Relaxed structures from a DFT study of P on Al's site in Al2O3 (R-3c)

They can include metastable forms and reference structures, such as a clean host or a free molecule. Learned potentials proposed many of the starting structures, and made any amorphous part.

A periodic cell (Al31O48P, charge +2), relaxed in r2SCAN:
80
Lattice="-4.7595 -8.2436 0 -9.5189 0 0 -4.7595 -2.7479 -8.6638" pbc="T T T"
Al -14.275 -8.245 -8.431
Al -9.544 -8.245 -8.431
Al -11.881 -4.099 -8.432
Al -7.122 -4.148 -8.431
O -13.317 -9.64 -7.597
O -15.962 -8.377 -7.598
O -11.179 -8.374 -7.583
O -8.799 -6.776 -7.583
O -13.548 -6.715 -7.598
O -10.984 -5.479 -7.584
O -6.193 -5.5 -7.583
O -8.766 -4.235 -7.583
O -11.176 -2.617 -7.584
O -8.729 -9.745 -7.47
O -13.587 -4.054 -7.473
O -6.233 -2.689 -7.472
Al -11.887 -6.861 -6.745
Al -7.151 -6.869 -6.745
Al -9.512 -2.763 -6.746
P -4.757 -2.752 -6.65
Al -16.618 -9.6 -6.261
Al -11.931 -9.596 -6.26
Al -14.278 -5.537 -6.26
Al -9.517 -5.497 -6.26
O -10.207 -9.81 -5.478
O -5.44 -3.942 -5.477
O -12.904 -2.742 -5.478
O -14.998 -9.732 -5.423
O -12.629 -8.129 -5.423
O -7.867 -8.146 -5.428
O -15.201 -6.876 -5.424
O -10.437 -6.881 -5.425
O -12.635 -5.604 -5.428
O -7.858 -5.604 -5.425
O -10.255 -4.008 -5.425
O -8.049 -2.744 -5.428
Al -14.277 -8.245 -4.563
Al -9.491 -8.219 -4.567
Al -11.888 -4.158 -4.567
Al -7.173 -4.114 -4.567
Al -11.897 -6.885 -4.095
Al -7.123 -6.865 -4.095
Al -9.528 -2.742 -4.095
Al -4.757 -2.749 -3.981
O -10.957 -8.268 -3.284
O -8.77 -6.984 -3.251
O -11.178 -5.398 -3.25
O -6.397 -5.358 -3.284
O -3.839 -4.137 -3.25
O -11.195 -2.863 -3.284
O -6.417 -2.85 -3.251
O -4.015 -1.259 -3.251
O -6.214 -8.243 -3.247
O -13.545 -6.984 -3.247
O -8.602 -4.108 -3.249
O -8.791 -1.263 -3.248
Al -9.517 -5.498 -2.428
Al -4.771 -5.512 -2.409
Al -7.143 -1.357 -2.41
Al -2.358 -1.38 -2.409
Al -9.49 -8.251 -1.92
Al -14.276 -8.244 -1.927
Al -11.915 -4.142 -1.92
Al -7.145 -4.097 -1.92
O -12.624 -8.346 -1.077
O -10.216 -6.767 -1.095
O -5.497 -6.765 -1.076
O -8.068 -5.467 -1.095
O -10.266 -4.259 -1.095
O -5.493 -4.236 -1.088
O -3.103 -2.645 -1.089
O -10.429 -1.382 -1.077
O -5.675 -1.369 -1.09
O -7.829 -8.356 -1.047
O -12.835 -5.53 -1.047
O -7.886 -2.608 -1.046
Al -11.843 -6.885 -0.294
Al -7.152 -6.818 -0.293
Al -9.557 -2.789 -0.294
Al -4.758 -2.749 -0.243

A periodic cell (Al31O48P), relaxed in r2SCAN:
80
Lattice="-4.7595 -8.2436 0 -9.5189 0 0 -4.7595 -2.7479 -8.6638" pbc="T T T"
Al -9.55 -8.209 -8.468
Al -7.153 -4.161 -8.464
Al -11.851 -4.112 -8.468
Al -14.278 -8.242 -8.391
O -8.649 -9.677 -7.686
O -13.568 -4.155 -7.686
O -6.351 -2.645 -7.686
O -13.324 -9.623 -7.564
O -15.955 -8.379 -7.563
O -11.164 -8.357 -7.565
O -8.799 -6.767 -7.577
O -13.559 -6.719 -7.564
O -10.979 -5.483 -7.578
O -6.212 -5.487 -7.563
O -8.778 -4.235 -7.576
O -11.176 -2.634 -7.566
P -4.751 -2.745 -6.99
Al -7.155 -6.881 -6.72
Al -11.901 -6.85 -6.721
Al -9.498 -2.755 -6.721
Al -16.623 -9.645 -6.182
Al -11.886 -9.581 -6.187
Al -14.319 -5.508 -6.181
Al -9.519 -5.496 -6.238
O -14.958 -9.731 -5.407
O -7.893 -8.151 -5.423
O -12.649 -8.094 -5.41
O -15.224 -6.912 -5.408
O -10.453 -6.847 -5.397
O -12.629 -5.579 -5.421
O -7.88 -5.631 -5.398
O -10.223 -4.012 -5.398
O -8.035 -2.762 -5.421
O -10.381 -9.62 -5.226
O -5.515 -4.184 -5.223
O -12.657 -2.687 -5.229
Al -14.275 -8.244 -4.559
Al -9.533 -8.222 -4.529
Al -11.871 -4.12 -4.529
Al -7.15 -4.147 -4.528
Al -4.761 -2.747 -4.209
Al -11.904 -6.857 -4.078
Al -7.146 -6.881 -4.076
Al -9.505 -2.748 -4.077
O -6.217 -8.259 -3.25
O -10.99 -8.185 -3.18
O -13.562 -6.97 -3.25
O -8.789 -6.974 -3.232
O -11.165 -5.385 -3.231
O -6.453 -5.424 -3.179
O -8.602 -4.124 -3.231
O -3.82 -4.115 -3.218
O -11.112 -2.873 -3.179
O -6.413 -2.875 -3.217
O -8.776 -1.253 -3.25
O -4.044 -1.251 -3.219
Al -9.518 -5.496 -2.385
Al -4.766 -5.479 -2.43
Al -7.121 -1.375 -2.43
Al -2.39 -1.387 -2.428
Al -9.512 -8.25 -1.922
Al -14.278 -8.243 -1.935
Al -11.907 -4.125 -1.92
Al -7.137 -4.114 -1.92
O -12.616 -8.351 -1.09
O -7.865 -8.357 -1.077
O -10.222 -6.761 -1.056
O -5.497 -6.754 -1.09
O -12.822 -5.5 -1.073
O -8.072 -5.474 -1.054
O -10.261 -4.255 -1.053
O -5.49 -4.229 -1.069
O -7.869 -2.634 -1.075
O -3.11 -2.643 -1.068
O -10.44 -1.383 -1.087
O -5.674 -1.375 -1.069
Al -11.868 -6.868 -0.265
Al -7.155 -6.85 -0.263
Al -9.529 -2.772 -0.263
Al -4.757 -2.748 -0.232

A periodic cell (Al31O48P, charge -2), relaxed in r2SCAN:
80
Lattice="-4.7595 -8.2436 0 -9.5189 0 0 -4.7595 -2.7479 -8.6638" pbc="T T T"
Al -9.53 -8.172 -8.465
Al -7.194 -4.168 -8.464
Al -11.831 -4.147 -8.464
Al -14.277 -8.244 -8.415
O -13.407 -9.593 -7.581
O -8.457 -9.377 -7.636
O -11.163 -8.361 -7.58
O -15.879 -8.32 -7.584
O -13.545 -6.816 -7.582
O -8.772 -6.727 -7.592
O -10.96 -5.527 -7.592
O -6.214 -5.489 -7.579
O -13.414 -4.474 -7.637
O -8.824 -4.232 -7.592
P -4.76 -2.748 -7.607
O -11.178 -2.636 -7.579
O -6.687 -2.635 -7.634
Al -11.916 -6.886 -6.723
Al -7.116 -6.878 -6.724
Al -9.524 -2.725 -6.723
Al -9.519 -5.495 -6.264
Al -16.708 -9.65 -6.223
Al -11.848 -9.643 -6.222
Al -14.281 -5.438 -6.224
O -15.007 -9.722 -5.396
O -12.636 -8.136 -5.396
O -7.866 -8.116 -5.407
O -15.194 -6.875 -5.397
O -10.438 -6.858 -5.418
O -12.613 -5.62 -5.407
O -7.879 -5.613 -5.418
O -10.239 -4.02 -5.418
O -8.078 -2.754 -5.407
O -10.342 -9.633 -5.282
O -5.527 -4.141 -5.282
O -12.688 -2.717 -5.282
Al -9.526 -8.237 -4.564
Al -11.889 -4.121 -4.564
Al -7.144 -4.132 -4.564
Al -14.279 -8.244 -4.485
Al -4.758 -2.749 -4.333
Al -11.908 -6.872 -4.086
Al -7.132 -6.879 -4.087
Al -9.514 -2.738 -4.086
O -8.791 -6.967 -3.258
O -11.157 -5.388 -3.258
O -8.608 -4.132 -3.258
O -3.828 -4.12 -3.259
O -6.412 -2.869 -3.26
O -4.037 -1.253 -3.259
O -10.977 -8.202 -3.212
O -6.226 -8.241 -3.231
O -13.541 -6.974 -3.232
O -6.445 -5.405 -3.213
O -11.132 -2.878 -3.212
O -8.788 -1.271 -3.232
Al -4.756 -5.487 -2.456
Al -7.132 -1.382 -2.456
Al -2.388 -1.377 -2.456
Al -9.519 -5.497 -2.411
Al -9.524 -8.258 -1.956
Al -11.908 -4.109 -1.956
Al -7.123 -4.119 -1.957
Al -14.278 -8.244 -1.59
O -7.888 -8.358 -1.13
O -12.507 -8.35 -1.11
O -10.225 -6.757 -1.09
O -5.556 -6.659 -1.111
O -12.811 -5.477 -1.132
O -8.075 -5.476 -1.09
O -10.256 -4.257 -1.091
O -5.486 -4.206 -1.089
O -7.856 -2.654 -1.132
O -3.135 -2.651 -1.088
O -10.493 -1.482 -1.111
O -5.657 -1.39 -1.089
Al -7.21 -6.857 -0.248
Al -11.853 -6.814 -0.248
Al -9.494 -2.815 -0.25
Al -4.76 -2.748 -0.246

A periodic cell (Al31O48P, charge -4), relaxed in r2SCAN:
80
Lattice="-4.7595 -8.2436 0 -9.5189 0 0 -4.7595 -2.7479 -8.6638" pbc="T T T"
Al -11.815 -4.144 -8.454
Al -14.319 -8.227 -8.432
Al -9.525 -8.195 -8.392
Al -7.064 -4.155 -8.287
O -13.339 -4.556 -7.681
O -11.593 -10.609 -7.558
O -13.513 -9.541 -7.593
O -8.42 -9.306 -7.621
O -15.86 -8.351 -7.582
O -11.179 -8.253 -7.573
O -13.536 -6.845 -7.613
O -8.772 -6.71 -7.574
O -6.235 -5.714 -7.611
O -10.917 -5.504 -7.589
O -8.775 -4.221 -7.569
P -5.185 -3.129 -7.561
O -11.178 -2.658 -7.579
Al -7.129 -6.972 -6.712
Al -11.936 -6.828 -6.74
Al -9.525 -2.697 -6.731
Al -16.784 -9.695 -6.263
Al -9.506 -5.496 -6.263
Al -14.336 -5.397 -6.27
Al -11.861 -9.565 -6.158
O -15.044 -9.741 -5.405
O -12.641 -8.1 -5.402
O -7.89 -8.129 -5.4
O -15.206 -6.892 -5.391
O -10.433 -6.852 -5.401
O -12.617 -5.6 -5.441
O -7.883 -5.619 -5.394
O -10.243 -4.029 -5.432
O -8.079 -2.766 -5.421
O -10.338 -9.639 -5.255
O -12.752 -2.752 -5.307
O -5.527 -4.219 -5.138
Al -11.903 -4.121 -4.579
Al -9.528 -8.242 -4.54
Al -7.168 -4.133 -4.537
Al -14.292 -8.244 -4.431
Al -4.772 -2.768 -4.297
Al -11.918 -6.866 -4.1
Al -7.123 -6.884 -4.087
Al -9.529 -2.736 -4.113
O -8.713 -1.307 -3.378
O -6.264 -8.249 -3.276
O -13.529 -6.927 -3.294
O -11.153 -5.398 -3.277
O -8.616 -4.136 -3.268
O -11.167 -2.917 -3.279
O -10.981 -8.204 -3.2
O -8.79 -6.975 -3.245
O -6.459 -5.43 -3.157
O -3.825 -4.121 -3.232
O -6.408 -2.868 -3.242
O -4.025 -1.259 -3.234
Al -7.179 -1.371 -2.465
Al -9.527 -5.504 -2.418
Al -4.737 -5.523 -2.435
Al -2.337 -1.385 -2.437
Al -11.91 -4.109 -1.967
Al -9.491 -8.268 -1.934
Al -7.09 -4.121 -1.949
O -10.331 -1.644 -1.389
O -7.817 -2.668 -1.158
O -12.561 -8.358 -1.076
Al -14.361 -8.295 -1.122
O -7.824 -8.35 -1.108
O -10.245 -6.775 -1.105
O -5.546 -6.649 -1.059
O -12.796 -5.477 -1.144
O -8.085 -5.465 -1.108
O -10.254 -4.289 -1.123
O -5.456 -4.201 -1.076
O -3.081 -2.631 -1.078
O -5.641 -1.377 -1.07
Al -9.481 -2.836 -0.273
Al -11.884 -6.808 -0.206
Al -7.251 -6.788 -0.216
Al -4.704 -2.737 -0.238

A periodic cell (Al31O48P, charge -3, atomic moments summing to 0.6 μB), relaxed in r2SCAN:
80
Lattice="-4.7595 -8.2436 0 -9.5189 0 0 -4.7595 -2.7479 -8.6638" pbc="T T T"
Al -11.801 -4.14 -8.451
Al -14.298 -8.237 -8.421
Al -9.521 -8.194 -8.411
Al -7.13 -4.149 -8.425
O -13.456 -9.562 -7.578
O -8.419 -9.321 -7.623
O -15.861 -8.314 -7.58
O -11.179 -8.319 -7.571
O -13.542 -6.834 -7.587
O -8.764 -6.716 -7.579
O -6.215 -5.556 -7.581
O -10.928 -5.525 -7.588
O -13.32 -4.54 -7.632
O -8.799 -4.224 -7.585
P -4.985 -3.031 -7.602
O -11.167 -2.642 -7.578
O -6.781 -2.516 -7.615
Al -11.921 -6.862 -6.724
Al -7.119 -6.912 -6.713
Al -9.525 -2.712 -6.724
Al -9.509 -5.497 -6.264
Al -16.758 -9.672 -6.245
Al -11.863 -9.609 -6.204
Al -14.293 -5.435 -6.225
O -15.03 -9.731 -5.396
O -12.64 -8.13 -5.39
O -7.879 -8.12 -5.398
O -15.201 -6.884 -5.39
O -10.437 -6.86 -5.41
O -12.611 -5.62 -5.412
O -7.882 -5.618 -5.402
O -10.243 -4.028 -5.424
O -8.081 -2.759 -5.41
O -10.346 -9.646 -5.278
O -12.726 -2.74 -5.297
O -5.533 -4.192 -5.205
Al -9.532 -8.247 -4.56
Al -11.898 -4.123 -4.569
Al -7.162 -4.136 -4.546
Al -14.29 -8.248 -4.439
Al -4.772 -2.765 -4.316
Al -11.919 -6.875 -4.085
Al -7.133 -6.887 -4.081
Al -9.526 -2.74 -4.101
O -6.255 -8.25 -3.25
O -13.539 -6.952 -3.26
O -11.157 -5.395 -3.264
O -8.616 -4.137 -3.262
O -8.77 -1.298 -3.279
O -4.044 -1.262 -3.253
O -10.985 -8.209 -3.206
O -8.799 -6.974 -3.248
O -6.459 -5.423 -3.178
O -3.832 -4.124 -3.245
O -11.153 -2.901 -3.246
O -6.416 -2.871 -3.248
Al -7.162 -1.379 -2.457
Al -2.382 -1.388 -2.468
Al -9.527 -5.5 -2.412
Al -4.75 -5.512 -2.439
Al -11.914 -4.111 -1.958
Al -9.518 -8.263 -1.946
Al -7.11 -4.122 -1.949
Al -14.318 -8.283 -1.3
O -10.49 -1.577 -1.211
O -12.525 -8.355 -1.084
O -7.866 -8.356 -1.124
O -10.237 -6.765 -1.092
O -5.555 -6.663 -1.072
O -12.808 -5.479 -1.139
O -8.085 -5.47 -1.095
O -10.257 -4.268 -1.1
O -5.479 -4.214 -1.074
O -7.849 -2.661 -1.143
O -3.127 -2.649 -1.087
O -5.652 -1.389 -1.079
Al -11.871 -6.803 -0.214
Al -7.237 -6.818 -0.232
Al -9.478 -2.834 -0.241
Al -4.733 -2.752 -0.239

A periodic cell (Al31O48P, charge -1, atomic moments summing to 0.6 μB), relaxed in r2SCAN:
80
Lattice="-4.7595 -8.2436 0 -9.5189 0 0 -4.7595 -2.7479 -8.6638" pbc="T T T"
Al -14.272 -8.242 -8.4
Al -9.521 -8.184 -8.444
Al -7.18 -4.158 -8.445
Al -11.84 -4.139 -8.443
O -13.384 -9.597 -7.564
O -8.479 -9.412 -7.594
O -11.157 -8.363 -7.571
O -15.886 -8.328 -7.565
O -13.541 -6.796 -7.564
O -8.772 -6.73 -7.579
O -10.958 -5.517 -7.579
O -6.207 -5.484 -7.571
O -13.433 -4.426 -7.596
O -8.812 -4.23 -7.579
O -11.177 -2.633 -7.57
O -6.627 -2.639 -7.594
P -4.758 -2.748 -7.336
Al -11.901 -6.878 -6.72
Al -7.121 -6.87 -6.72
Al -9.518 -2.733 -6.719
Al -16.677 -9.631 -6.204
Al -11.87 -9.626 -6.202
Al -14.275 -5.469 -6.204
Al -9.513 -5.493 -6.245
O -14.995 -9.723 -5.393
O -12.631 -8.127 -5.393
O -7.86 -8.114 -5.389
O -15.195 -6.876 -5.393
O -10.434 -6.859 -5.402
O -12.61 -5.618 -5.39
O -7.87 -5.61 -5.401
O -10.236 -4.015 -5.402
O -8.072 -2.751 -5.39
O -10.335 -9.64 -5.282
O -5.513 -4.133 -5.283
O -12.692 -2.71 -5.28
Al -14.274 -8.242 -4.551
Al -9.521 -8.235 -4.549
Al -11.885 -4.117 -4.549
Al -7.136 -4.129 -4.549
Al -4.754 -2.746 -4.27
Al -11.897 -6.864 -4.077
Al -7.136 -6.873 -4.077
Al -9.509 -2.746 -4.076
O -10.99 -8.204 -3.19
O -6.21 -8.245 -3.228
O -13.549 -6.978 -3.228
O -8.789 -6.969 -3.238
O -11.155 -5.382 -3.239
O -6.428 -5.415 -3.191
O -8.597 -4.129 -3.238
O -3.821 -4.113 -3.24
O -11.122 -2.859 -3.189
O -6.405 -2.871 -3.239
O -8.783 -1.256 -3.229
O -4.038 -1.252 -3.239
Al -9.514 -5.494 -2.393
Al -4.746 -5.476 -2.423
Al -7.123 -1.388 -2.423
Al -2.393 -1.374 -2.424
Al -14.273 -8.241 -1.885
Al -9.521 -8.248 -1.934
Al -11.895 -4.11 -1.935
Al -7.125 -4.122 -1.934
O -7.879 -8.356 -1.103
O -12.612 -8.35 -1.051
O -10.231 -6.756 -1.072
O -5.493 -6.75 -1.053
O -12.808 -5.477 -1.106
O -8.063 -5.484 -1.072
O -10.247 -4.244 -1.073
O -5.481 -4.225 -1.074
O -7.854 -2.648 -1.104
O -3.112 -2.636 -1.074
O -10.438 -1.383 -1.053
O -5.672 -1.378 -1.074
Al -7.18 -6.86 -0.237
Al -11.865 -6.828 -0.235
Al -9.498 -2.791 -0.237
Al -4.755 -2.746 -0.233

A periodic cell (Al31O48P, charge +1, atomic moments summing to 0.8 μB), relaxed in r2SCAN:
80
Lattice="-4.7595 -8.2436 0 -9.5189 0 0 -4.7595 -2.7479 -8.6638" pbc="T T T"
Al -9.557 -8.21 -8.466
Al -7.146 -4.175 -8.465
Al -11.846 -4.105 -8.466
Al -14.276 -8.245 -8.411
O -8.707 -9.729 -7.6
O -13.304 -9.632 -7.577
O -15.962 -8.39 -7.576
O -11.176 -8.364 -7.582
O -8.8 -6.771 -7.586
O -13.56 -6.707 -7.577
O -10.98 -5.478 -7.585
O -6.202 -5.5 -7.583
O -8.768 -4.237 -7.585
O -13.586 -4.078 -7.6
O -6.256 -2.676 -7.6
O -11.171 -2.622 -7.584
P -4.756 -2.748 -6.965
Al -7.156 -6.882 -6.731
Al -11.896 -6.848 -6.731
Al -9.496 -2.761 -6.731
Al -16.611 -9.638 -6.199
Al -11.902 -9.572 -6.198
Al -14.314 -5.526 -6.198
Al -9.517 -5.498 -6.249
O -14.965 -9.734 -5.414
O -7.881 -8.155 -5.431
O -12.645 -8.101 -5.414
O -15.218 -6.905 -5.413
O -10.449 -6.857 -5.414
O -12.633 -5.589 -5.43
O -7.873 -5.628 -5.413
O -10.228 -4.012 -5.415
O -8.035 -2.754 -5.43
O -10.31 -9.665 -5.344
O -5.514 -4.106 -5.342
O -12.726 -2.727 -5.344
Al -14.276 -8.246 -4.558
Al -9.522 -8.229 -4.557
Al -11.878 -4.128 -4.557
Al -7.15 -4.138 -4.556
Al -4.758 -2.75 -4.163
Al -11.901 -6.863 -4.089
Al -7.141 -6.878 -4.089
Al -9.508 -2.749 -4.089
O -6.216 -8.254 -3.249
O -10.978 -8.217 -3.228
O -13.555 -6.975 -3.249
O -8.782 -6.982 -3.243
O -11.172 -5.387 -3.245
O -6.431 -5.401 -3.227
O -8.597 -4.117 -3.244
O -3.833 -4.12 -3.238
O -11.141 -2.87 -3.227
O -6.407 -2.862 -3.237
O -8.78 -1.257 -3.25
O -4.032 -1.261 -3.238
Al -9.517 -5.497 -2.414
Al -4.77 -5.489 -2.431
Al -7.124 -1.367 -2.431
Al -2.377 -1.39 -2.431
Al -9.498 -8.254 -1.934
Al -14.277 -8.245 -1.941
Al -11.914 -4.135 -1.934
Al -7.14 -4.102 -1.933
O -7.841 -8.359 -1.059
O -12.62 -8.347 -1.081
O -10.214 -6.766 -1.078
O -5.499 -6.762 -1.082
O -12.831 -5.519 -1.059
O -8.072 -5.467 -1.077
O -10.265 -4.264 -1.077
O -5.493 -4.232 -1.082
O -7.878 -2.618 -1.059
O -3.106 -2.648 -1.083
O -10.431 -1.386 -1.081
O -5.672 -1.371 -1.083
Al -11.846 -6.875 -0.285
Al -7.159 -6.826 -0.284
Al -9.545 -2.792 -0.284
Al -4.757 -2.749 -0.245

A periodic cell (Al31O48P, charge +1, atomic moments summing to 0.9 μB), relaxed in r2SCAN:
80
Lattice="-4.7595 -8.2436 0 -9.5189 0 0 -4.7595 -2.7479 -8.6638" pbc="T T T"
Al -7.153 -4.178 -8.47
Al -11.848 -4.095 -8.468
Al -14.274 -8.251 -8.422
Al -9.518 -8.237 -8.442
O -13.298 -9.63 -7.585
O -8.6 -9.634 -7.618
O -15.927 -8.362 -7.582
O -11.159 -8.378 -7.575
O -8.797 -6.755 -7.589
O -13.539 -6.722 -7.596
O -10.981 -5.476 -7.591
O -6.2 -5.511 -7.599
O -8.771 -4.229 -7.59
O -13.59 -4.131 -7.57
O -6.285 -2.72 -7.56
O -11.164 -2.634 -7.581
P -4.828 -2.872 -6.831
Al -11.877 -6.854 -6.743
Al -7.152 -6.882 -6.745
Al -9.505 -2.747 -6.739
Al -14.283 -5.574 -6.25
Al -9.508 -5.484 -6.259
Al -16.661 -9.631 -6.245
Al -11.903 -9.563 -6.202
O -5.47 -4.007 -5.497
O -14.985 -9.727 -5.425
O -12.643 -8.093 -5.419
O -7.878 -8.13 -5.426
O -15.208 -6.885 -5.417
O -10.443 -6.849 -5.423
O -12.632 -5.587 -5.437
O -7.854 -5.602 -5.426
O -10.227 -4.006 -5.417
O -8.036 -2.742 -5.432
O -10.316 -9.675 -5.31
O -12.744 -2.72 -5.321
Al -14.281 -8.245 -4.567
Al -9.518 -8.207 -4.559
Al -11.874 -4.124 -4.564
Al -7.152 -4.113 -4.567
Al -11.903 -6.858 -4.091
Al -7.135 -6.865 -4.098
Al -9.515 -2.738 -4.096
Al -4.724 -2.696 -4.097
O -6.21 -8.239 -3.253
O -13.552 -6.971 -3.253
O -11.17 -5.377 -3.257
O -6.398 -5.368 -3.276
O -8.588 -4.107 -3.251
O -3.843 -4.113 -3.258
O -6.395 -2.86 -3.256
O -8.777 -1.253 -3.258
O -10.973 -8.205 -3.228
O -8.775 -6.962 -3.247
O -11.143 -2.859 -3.227
O -4.016 -1.228 -3.228
Al -9.517 -5.486 -2.417
Al -4.757 -5.485 -2.42
Al -7.123 -1.357 -2.432
Al -2.362 -1.37 -2.425
Al -14.268 -8.236 -1.937
Al -9.499 -8.235 -1.922
Al -11.907 -4.124 -1.941
Al -7.131 -4.099 -1.936
O -12.618 -8.353 -1.085
O -7.836 -8.347 -1.056
O -10.225 -6.758 -1.073
O -5.495 -6.761 -1.084
O -12.82 -5.494 -1.092
O -8.061 -5.465 -1.089
O -10.257 -4.256 -1.093
O -5.493 -4.237 -1.082
O -7.873 -2.617 -1.068
O -3.109 -2.639 -1.093
O -10.428 -1.379 -1.085
O -5.667 -1.372 -1.095
Al -11.882 -6.862 -0.259
Al -7.148 -6.817 -0.284
Al -9.543 -2.79 -0.302
Al -4.761 -2.753 -0.248

A periodic cell (Al31O48P), relaxed in r2SCAN:
80
Lattice="-4.7595 -8.2436 0 -9.5189 0 0 -4.7595 -2.7479 -8.6638" pbc="T T T"
Al -7.198 -4.219 -8.482
Al -11.883 -4.104 -8.458
Al -14.252 -8.264 -8.418
Al -9.498 -8.227 -8.441
O -8.443 -9.415 -7.665
O -13.313 -9.643 -7.574
O -11.153 -8.405 -7.567
O -15.846 -8.334 -7.569
O -13.531 -6.772 -7.591
O -8.804 -6.729 -7.593
O -10.998 -5.493 -7.595
O -6.229 -5.542 -7.606
O -13.618 -4.3 -7.628
O -8.807 -4.237 -7.593
O -6.431 -2.782 -7.588
O -11.177 -2.65 -7.575
P -4.903 -2.93 -6.883
Al -11.88 -6.879 -6.741
Al -7.154 -6.909 -6.749
Al -9.527 -2.749 -6.733
Al -16.706 -9.644 -6.263
Al -14.284 -5.598 -6.261
Al -9.515 -5.492 -6.263
Al -11.909 -9.584 -6.19
O -5.505 -4.072 -5.479
O -14.997 -9.739 -5.42
O -12.653 -8.109 -5.412
O -7.881 -8.127 -5.412
O -15.213 -6.895 -5.407
O -10.45 -6.86 -5.422
O -12.637 -5.606 -5.434
O -7.866 -5.613 -5.421
O -10.235 -4.02 -5.414
O -8.052 -2.759 -5.42
O -12.703 -2.7 -5.251
O -10.371 -9.659 -5.245
Al -14.294 -8.26 -4.567
Al -9.532 -8.22 -4.557
Al -11.883 -4.126 -4.564
Al -7.155 -4.132 -4.563
Al -11.914 -6.864 -4.09
Al -7.146 -6.877 -4.101
Al -9.52 -2.75 -4.096
Al -4.724 -2.7 -4.144
O -13.561 -6.984 -3.252
O -11.167 -5.381 -3.27
O -6.407 -5.391 -3.26
O -8.592 -4.126 -3.253
O -3.85 -4.119 -3.271
O -6.396 -2.882 -3.254
O -8.784 -1.263 -3.254
O -10.993 -8.197 -3.203
O -6.217 -8.249 -3.249
O -8.788 -6.969 -3.248
O -11.131 -2.868 -3.202
O -4.04 -1.231 -3.223
Al -9.523 -5.498 -2.41
Al -4.748 -5.49 -2.422
Al -7.127 -1.379 -2.428
Al -2.377 -1.374 -2.427
Al -11.901 -4.121 -1.956
Al -14.273 -8.251 -1.927
Al -9.519 -8.244 -1.928
Al -7.133 -4.123 -1.94
O -12.634 -8.362 -1.068
O -7.86 -8.365 -1.077
O -10.229 -6.762 -1.074
O -5.487 -6.779 -1.071
O -12.811 -5.473 -1.149
O -8.051 -5.497 -1.086
O -10.245 -4.262 -1.101
O -5.498 -4.252 -1.078
O -3.133 -2.651 -1.103
O -7.872 -2.643 -1.095
O -10.446 -1.393 -1.086
O -5.687 -1.382 -1.089
Al -7.139 -6.863 -0.264
Al -9.536 -2.799 -0.29
Al -11.886 -6.827 -0.248
Al -4.787 -2.761 -0.246

A periodic cell (Al31O48P, charge -4), relaxed in r2SCAN:
80
Lattice="-4.7595 -8.2436 0 -9.5189 0 0 -4.7595 -2.7479 -8.6638" pbc="T T T"
Al -9.497 -8.278 -8.417
Al -14.249 -8.217 -8.436
Al -11.771 -4.126 -8.399
Al -7.155 -4.143 -8.418
O -10.869 -5.663 -7.673
O -11.024 -2.519 -7.699
O -13.38 -9.563 -7.597
O -8.403 -9.377 -7.637
O -11.142 -8.378 -7.578
O -15.824 -8.289 -7.592
O -13.521 -6.764 -7.579
O -8.761 -6.769 -7.601
O -6.346 -5.575 -7.599
O -8.818 -4.248 -7.596
O -6.65 -2.648 -7.633
P -13.811 -3.689 -7.471
Al -7.152 -6.935 -6.753
Al -9.479 -2.7 -6.762
Al -11.91 -6.915 -6.712
O -12.343 -4.18 -6.722
Al -16.747 -9.66 -6.287
Al -11.763 -9.721 -6.274
Al -9.507 -5.522 -6.297
Al -14.399 -5.471 -6.205
O -15.003 -9.746 -5.427
O -12.608 -8.232 -5.417
O -7.873 -8.111 -5.409
O -15.225 -6.917 -5.399
O -10.432 -6.88 -5.42
O -7.89 -5.623 -5.397
O -10.218 -4.038 -5.423
O -8.07 -2.775 -5.409
O -10.298 -9.681 -5.291
O -12.722 -5.835 -5.279
O -5.551 -4.18 -5.144
O -12.703 -2.531 -5.115
Al -12.008 -4.158 -4.904
Al -14.261 -8.281 -4.587
Al -9.52 -8.267 -4.564
Al -7.179 -4.14 -4.534
Al -4.771 -2.751 -4.251
Al -11.902 -6.898 -4.056
Al -7.138 -6.894 -4.097
Al -9.554 -2.772 -4.105
O -6.221 -8.267 -3.257
O -8.786 -6.971 -3.262
O -11.133 -5.408 -3.273
O -8.596 -4.142 -3.255
O -3.814 -4.137 -3.284
O -8.789 -1.292 -3.25
O -10.97 -8.229 -3.227
O -13.575 -7.029 -3.234
O -6.445 -5.461 -3.165
O -6.417 -2.871 -3.22
O -11.09 -2.844 -3.167
O -4.064 -1.232 -3.202
Al -9.516 -5.502 -2.411
Al -4.728 -5.496 -2.431
Al -7.131 -1.389 -2.405
Al -2.397 -1.387 -2.427
Al -11.87 -4.114 -2.049
Al -14.255 -8.26 -1.893
Al -9.52 -8.249 -1.941
Al -7.104 -4.148 -1.931
O -12.534 -8.296 -1.212
O -12.778 -5.473 -1.173
O -7.892 -8.352 -1.129
O -5.467 -6.786 -1.06
O -10.216 -6.734 -1.127
O -8.035 -5.5 -1.076
O -5.45 -4.275 -1.113
O -10.213 -4.229 -1.103
O -7.822 -2.675 -1.123
O -3.113 -2.65 -1.113
O -10.468 -1.38 -1.092
O -5.65 -1.4 -1.082
Al -11.868 -6.819 -0.253
Al -4.725 -2.803 -0.263
Al -7.149 -6.912 -0.211
Al -9.467 -2.75 -0.225
